Tetragonal TaCoAl2 from first principles

TaCoAl2 was derived from TiCoAl2 (Pmm2; itself made from Al by substitution) by replacing Ti by Ta.

PBEsol: plane-wave DFT (VASP), gave the structure
PET-OMat-S: machine-learned potential, relaxed for itself

Computing times, on virtual CPUs of a shared server
Method | k-points | One run
PBEsol (VASP) | 11×11×11 | 3.9 min on 2 CPUs
PET-OMat-S | n/a | under 1 s on 1 CPU
One run is the wall time to compute the 4-atom cell from scratch, at fixed geometry with those k-points, plus any analysis of its bands, orbitals and charges, which differs between methods.

The density of states is a broadened average over interpolated bands, and can be 20% or more from the value at the Fermi level itself. The Fermi velocity is from interpolated bands, which at times puts it 10 to 20% too low. The spins were started parallel, and another order may lie lower.

The crystal is tetragonal (P4/mmm). Its primitive cell in POSCAR format:
TaCoAl2
1.0
3.8529 0 0
0 3.8209 0
0 0 3.8209
Al Ta Co
2 1 1
Direct
0.5 0 0.25
0.5 0.5 0.75
0 0.5 0.25
0 0 0.75

Formation energy (eV/atom): PBEsol gives −0.267, PET-OMat-S gives −0.255
Spin moment per atom (μB): PBEsol gives 0.07
Volume per atom (Å³): PBEsol gives 14.06, PET-OMat-S gives 14.48
Bulk modulus (GPa): PET-OMat-S gives 157
Density of states at E_F (states/eV per atom): PBEsol gives 0.69
Mean Fermi velocity (10⁵ m/s): PBEsol gives 3.7

It has no band gap in PBEsol, and the states at the Fermi level are mainly Co d and Ta d. With 14×14×14 k-points in place of 11×11×11, PBEsol gives a spin moment per atom of 0.04 μB. The force field EAM has no result, as it relaxes the crystal to another structure.

At 0 K, PET-OMat-S finds no imaginary vibration in a supercell of 32 atoms.